Relaxed structures: C2H10N2OS3W

In C2H10N2OS3W, every S atom was replaced by Se or Te. Each began in the structure of C2H10N2OS3W, and the atoms and the lattice relaxed within its symmetry.

C2H10N2OS3W (P21/c), relaxed in HSE06+D3 (VASP):
{"group": "P2_1/c", "cell": {"a": 8.885, "b": 10.588, "c": 12.862, "beta": 133.35}, "sites": [["C", "4e", 0.3353, 0.1058, 0.1484], ["C", "4e", 0.4865, 0.205, 0.1836], ["H", "4e", 0.1786, 0.1374, 0.0568], ["H", "4e", 0.2078, 0.7336, 0.2089], ["H", "4e", 0.2365, 0.6302, 0.1247], ["H", "4e", 0.2466, 0.0093, 0.2411], ["H", "4e", 0.2872, 0.5837, 0.269], ["H", "4e", 0.3065, 0.1631, 0.2888], ["H", "4e", 0.359, 0.0163, 0.1194], ["H", "4e", 0.4388, 0.2367, 0.0842], ["H", "4e", 0.487, 0.2139, 0.7362], ["H", "4e", 0.493, 0.0553, 0.3601], ["N", "4e", 0.2981, 0.6592, 0.2237], ["N", "4e", 0.3464, 0.0825, 0.2671], ["O", "4e", 0.1202, 0.6268, 0.7166], ["S", "4e", 0.155, 0.6946, 0.4339], ["S", "4e", 0.187, 0.03, 0.4617], ["S", "4e", 0.2945, 0.1223, 0.8357], ["W", "4e", 0.0444, 0.6309, 0.8134]]}

C2H10N2OS3W (P21/c), relaxed in rVV10 (our DFT code):
{"group": "P2_1/c", "cell": {"a": 8.966, "b": 10.573, "c": 12.821, "beta": 133.85}, "sites": [["C", "4e", 0.3327, 0.1069, 0.1464], ["C", "4e", 0.4862, 0.2069, 0.1852], ["H", "4e", 0.1747, 0.1394, 0.0541], ["H", "4e", 0.2044, 0.731, 0.2063], ["H", "4e", 0.2354, 0.6212, 0.126], ["H", "4e", 0.2437, 0.0081, 0.2396], ["H", "4e", 0.2959, 0.583, 0.278], ["H", "4e", 0.3106, 0.1624, 0.2929], ["H", "4e", 0.3549, 0.0172, 0.1154], ["H", "4e", 0.436, 0.2435, 0.0851], ["H", "4e", 0.4944, 0.2147, 0.7451], ["H", "4e", 0.4949, 0.0514, 0.362], ["N", "4e", 0.2988, 0.6566, 0.2253], ["N", "4e", 0.3467, 0.0809, 0.2683], ["O", "4e", 0.1105, 0.6286, 0.7095], ["S", "4e", 0.1488, 0.6899, 0.4323], ["S", "4e", 0.1817, 0.0324, 0.4603], ["S", "4e", 0.3081, 0.1237, 0.8452], ["W", "4e", 0.036, 0.6323, 0.8086]]}

C2H10N2OS3W (P21/c), relaxed in r2SCAN+D3(BJ) (our DFT code):
{"group": "P2_1/c", "cell": {"a": 8.829, "b": 10.57, "c": 12.675, "beta": 133.12}, "sites": [["C", "4e", 0.3366, 0.1101, 0.1475], ["C", "4e", 0.4922, 0.2085, 0.1872], ["H", "4e", 0.1802, 0.1435, 0.0564], ["H", "4e", 0.199, 0.7309, 0.2027], ["H", "4e", 0.235, 0.6228, 0.1245], ["H", "4e", 0.246, 0.0118, 0.2405], ["H", "4e", 0.2888, 0.5844, 0.2738], ["H", "4e", 0.3095, 0.1649, 0.292], ["H", "4e", 0.3585, 0.0211, 0.1161], ["H", "4e", 0.4466, 0.2442, 0.0885], ["H", "4e", 0.4946, 0.0558, 0.3614], ["H", "4e", 0.4982, 0.213, 0.7457], ["N", "4e", 0.2942, 0.6575, 0.2224], ["N", "4e", 0.3478, 0.0844, 0.2683], ["O", "4e", 0.1149, 0.6259, 0.7113], ["S", "4e", 0.149, 0.6938, 0.4311], ["S", "4e", 0.1837, 0.0324, 0.46], ["S", "4e", 0.3021, 0.121, 0.8421], ["W", "4e", 0.0392, 0.63, 0.8095]]}

C2H10N2OSe3W (P21/c), relaxed in rVV10 (our DFT code):
{"group": "P2_1/c", "cell": {"a": 8.986, "b": 10.935, "c": 12.997, "beta": 132.3}, "sites": [["C", "4e", 0.3409, 0.1082, 0.1484], ["C", "4e", 0.4903, 0.2067, 0.1866], ["H", "4e", 0.188, 0.1381, 0.0576], ["H", "4e", 0.2068, 0.7357, 0.2052], ["H", "4e", 0.2392, 0.6324, 0.1247], ["H", "4e", 0.2447, 0.011, 0.236], ["H", "4e", 0.2832, 0.5897, 0.267], ["H", "4e", 0.3011, 0.161, 0.2847], ["H", "4e", 0.3698, 0.0216, 0.1216], ["H", "4e", 0.4492, 0.24, 0.0908], ["H", "4e", 0.4859, 0.0561, 0.3555], ["H", "4e", 0.4879, 0.2163, 0.7396], ["N", "4e", 0.2963, 0.6623, 0.2214], ["N", "4e", 0.3434, 0.0831, 0.2634], ["O", "4e", 0.121, 0.625, 0.7132], ["Se", "4e", 0.1562, 0.687, 0.4344], ["Se", "4e", 0.1919, 0.0398, 0.4651], ["Se", "4e", 0.3108, 0.1189, 0.8466], ["W", "4e", 0.045, 0.6289, 0.8103]]}

C2H10N2OSe3W (P21/c), relaxed in r2SCAN+D3(BJ) (our DFT code):
{"group": "P2_1/c", "cell": {"a": 8.846, "b": 10.915, "c": 12.869, "beta": 131.61}, "sites": [["C", "4e", 0.3483, 0.1096, 0.1511], ["C", "4e", 0.4992, 0.2066, 0.1886], ["H", "4e", 0.197, 0.1389, 0.0596], ["H", "4e", 0.1981, 0.7345, 0.1996], ["H", "4e", 0.2372, 0.6343, 0.1211], ["H", "4e", 0.2474, 0.0167, 0.2379], ["H", "4e", 0.2711, 0.5891, 0.2586], ["H", "4e", 0.3, 0.1662, 0.2823], ["H", "4e", 0.3791, 0.0225, 0.1268], ["H", "4e", 0.4641, 0.2367, 0.0941], ["H", "4e", 0.4858, 0.0627, 0.3564], ["H", "4e", 0.4927, 0.2147, 0.7377], ["N", "4e", 0.2883, 0.6621, 0.2162], ["N", "4e", 0.3453, 0.0881, 0.2641], ["O", "4e", 0.126, 0.6217, 0.7151], ["Se", "4e", 0.1588, 0.6917, 0.433], ["Se", "4e", 0.1958, 0.0402, 0.4644], ["Se", "4e", 0.3023, 0.1163, 0.842], ["W", "4e", 0.0496, 0.6261, 0.8115]]}

C2H10N2OTe3W (P21/c), relaxed in rVV10 (our DFT code):
{"group": "P2_1/c", "cell": {"a": 9.097, "b": 11.393, "c": 13.588, "beta": 129.19}, "sites": [["C", "4e", 0.3639, 0.1012, 0.1669], ["C", "4e", 0.4986, 0.1991, 0.1941], ["H", "4e", 0.2189, 0.7366, 0.2145], ["H", "4e", 0.2199, 0.1242, 0.082], ["H", "4e", 0.2434, 0.6473, 0.1265], ["H", "4e", 0.2667, 0.0101, 0.2521], ["H", "4e", 0.2714, 0.5911, 0.2523], ["H", "4e", 0.3041, 0.1566, 0.2872], ["H", "4e", 0.4028, 0.0174, 0.149], ["H", "4e", 0.4648, 0.2253, 0.1042], ["H", "4e", 0.4833, 0.224, 0.7358], ["H", "4e", 0.4874, 0.0611, 0.3583], ["N", "4e", 0.2956, 0.6649, 0.2187], ["N", "4e", 0.3547, 0.0821, 0.2725], ["O", "4e", 0.1653, 0.6261, 0.7423], ["Te", "4e", 0.1594, 0.6791, 0.444], ["Te", "4e", 0.1967, 0.0528, 0.4701], ["Te", "4e", 0.299, 0.1171, 0.8499], ["W", "4e", 0.0665, 0.6272, 0.8215]]}

C2H10N2OTe3W (P21/c), relaxed in r2SCAN+D3(BJ) (our DFT code):
{"group": "P2_1/c", "cell": {"a": 8.973, "b": 11.424, "c": 13.483, "beta": 128.76}, "sites": [["C", "4e", 0.3697, 0.1031, 0.1688], ["C", "4e", 0.4936, 0.6991, 0.3043], ["H", "4e", 0.2105, 0.7349, 0.2094], ["H", "4e", 0.2273, 0.1249, 0.0824], ["H", "4e", 0.2408, 0.6474, 0.1242], ["H", "4e", 0.262, 0.5916, 0.2471], ["H", "4e", 0.2681, 0.0169, 0.2531], ["H", "4e", 0.2996, 0.1624, 0.2823], ["H", "4e", 0.4109, 0.019, 0.1542], ["H", "4e", 0.4771, 0.2231, 0.1069], ["H", "4e", 0.4854, 0.0701, 0.3588], ["H", "4e", 0.4891, 0.2233, 0.7349], ["N", "4e", 0.2886, 0.6646, 0.215], ["N", "4e", 0.3546, 0.0882, 0.272], ["O", "4e", 0.1702, 0.6224, 0.7439], ["Te", "4e", 0.1643, 0.6846, 0.4429], ["Te", "4e", 0.2021, 0.0521, 0.4706], ["Te", "4e", 0.2903, 0.1144, 0.8458], ["W", "4e", 0.0722, 0.6243, 0.8229]]}

C2H10N2OSe3W (P21/c), held on the lattice of C2H10N2OS3W, relaxed in HSE06+D3 (VASP):
{"group": "P2_1/c", "cell": {"a": 8.883, "b": 10.595, "c": 12.891, "beta": 133.45}, "sites": [["C", "4e", 0.3377, 0.1096, 0.1478], ["C", "4e", 0.4906, 0.2093, 0.1873], ["H", "4e", 0.1812, 0.1415, 0.0555], ["H", "4e", 0.2033, 0.7376, 0.2035], ["H", "4e", 0.2335, 0.6352, 0.1201], ["H", "4e", 0.2447, 0.0097, 0.2358], ["H", "4e", 0.2825, 0.5881, 0.2636], ["H", "4e", 0.3051, 0.1623, 0.2868], ["H", "4e", 0.3634, 0.0215, 0.1184], ["H", "4e", 0.4465, 0.2428, 0.0898], ["H", "4e", 0.4892, 0.211, 0.7402], ["H", "4e", 0.4914, 0.0548, 0.357], ["N", "4e", 0.2941, 0.6635, 0.2188], ["N", "4e", 0.3454, 0.0831, 0.2639], ["O", "4e", 0.1174, 0.624, 0.7119], ["Se", "4e", 0.1564, 0.6877, 0.4344], ["Se", "4e", 0.188, 0.0432, 0.4625], ["Se", "4e", 0.3169, 0.1187, 0.8513], ["W", "4e", 0.0416, 0.6276, 0.8079]]}

C2H10N2OSe3W (P21/c), held on the lattice of C2H10N2OS3W, relaxed in rVV10 (our DFT code):
{"group": "P2_1/c", "cell": {"a": 8.962, "b": 10.576, "c": 12.818, "beta": 133.85}, "sites": [["C", "4e", 0.3358, 0.1134, 0.1457], ["C", "4e", 0.4934, 0.2127, 0.1908], ["H", "4e", 0.1792, 0.1481, 0.0538], ["H", "4e", 0.197, 0.7352, 0.1981], ["H", "4e", 0.2316, 0.6245, 0.1206], ["H", "4e", 0.2416, 0.0087, 0.2326], ["H", "4e", 0.2902, 0.5884, 0.2727], ["H", "4e", 0.3098, 0.1614, 0.2917], ["H", "4e", 0.3574, 0.0256, 0.1119], ["H", "4e", 0.4484, 0.2478, 0.5934], ["H", "4e", 0.493, 0.0505, 0.3579], ["H", "4e", 0.499, 0.7106, 0.748], ["N", "4e", 0.2929, 0.6611, 0.2191], ["N", "4e", 0.3458, 0.0819, 0.2644], ["O", "4e", 0.1078, 0.6252, 0.7035], ["Se", "4e", 0.1501, 0.6823, 0.4325], ["Se", "4e", 0.1839, 0.0459, 0.4623], ["Se", "4e", 0.3296, 0.1204, 0.8601], ["W", "4e", 0.0343, 0.6289, 0.8029]]}

C2H10N2OSe3W (P21/c), held on the lattice of C2H10N2OS3W, relaxed in r2SCAN+D3(BJ) (our DFT code):
{"group": "P2_1/c", "cell": {"a": 8.814, "b": 10.571, "c": 12.67, "beta": 132.99}, "sites": [["C", "4e", 0.3402, 0.1154, 0.1464], ["C", "4e", 0.4994, 0.2132, 0.1916], ["H", "4e", 0.1854, 0.1505, 0.0552], ["H", "4e", 0.1912, 0.7341, 0.194], ["H", "4e", 0.233, 0.6247, 0.1202], ["H", "4e", 0.2435, 0.0126, 0.2332], ["H", "4e", 0.2817, 0.589, 0.2682], ["H", "4e", 0.3068, 0.1645, 0.2888], ["H", "4e", 0.3625, 0.0277, 0.1133], ["H", "4e", 0.46, 0.2491, 0.5957], ["H", "4e", 0.4915, 0.0557, 0.3569], ["H", "4e", 0.4966, 0.7094, 0.7497], ["N", "4e", 0.2883, 0.661, 0.2164], ["N", "4e", 0.3461, 0.0856, 0.2638], ["O", "4e", 0.1124, 0.6229, 0.7055], ["Se", "4e", 0.1524, 0.6865, 0.4317], ["Se", "4e", 0.1886, 0.0451, 0.4623], ["Se", "4e", 0.3206, 0.1182, 0.8545], ["W", "4e", 0.0388, 0.6269, 0.8048]]}
